Crystal record: Mg2Cd3Sn3O8 (P4mm)

The starting structure is that of SnO (P4/nmm), with 3/8 of the Sn replaced by Cd and 1/4 of the Sn replaced by Mg in one ordered arrangement.

Method
Structure relaxed by PBE+D3(BJ) in the program VASP.

Computing times, on virtual CPUs of a shared server
Method | k-points | One run
PBE+D3(BJ) (VASP) | 7×7×2 | 94 s on 4 CPUs
r2SCAN+D3(BJ) (VASP) | 7×7×2 | 20 min on 2 CPUs
HSE03 (VASP) | 4×4×1 | 7.1 min on 8 CPUs
One run is the wall time to compute the 16-atom cell from scratch, at fixed geometry with those k-points, plus any analysis of its bands, orbitals and charges, which differs between methods.

A machine-learned potential finds that this structure, once disturbed, distorts and gains at least 170 meV per atom.

Structure
{"space_group": "P4mm (No. 99)", "abc_angstrom": [4.031, 4.031, 15.862], "angles": [90, 90, 90], "sites": [["O", "2c", 0, 0.5, 0.9836], ["O", "2c", 0, 0.5, 0.2512], ["O", "2c", 0, 0.5, 0.5294], ["O", "2c", 0, 0.5, 0.733], ["Mg", "1a", 0, 0, 0.56], ["Mg", "1b", 0.5, 0.5, 0.9715], ["Cd", "1a", 0, 0, 0.0362], ["Cd", "1a", 0, 0, 0.3107], ["Cd", "1b", 0.5, 0.5, 0.6772], ["Sn", "1b", 0.5, 0.5, 0.1882], ["Sn", "1b", 0.5, 0.5, 0.4601], ["Sn", "1a", 0, 0, 0.8018]]}

Mg has 4 O at 2.02 to 2.07 Å; Cd has 4 O at 2.18 to 2.23 Å; Sn has 4 O at 2.25 to 2.30 Å.

Properties
Method | Formation energy (eV/atom) | Volume per atom (Å³)
PBE+D3(BJ) | −1.313 | 16.11

It has no band gap in PBE+D3(BJ).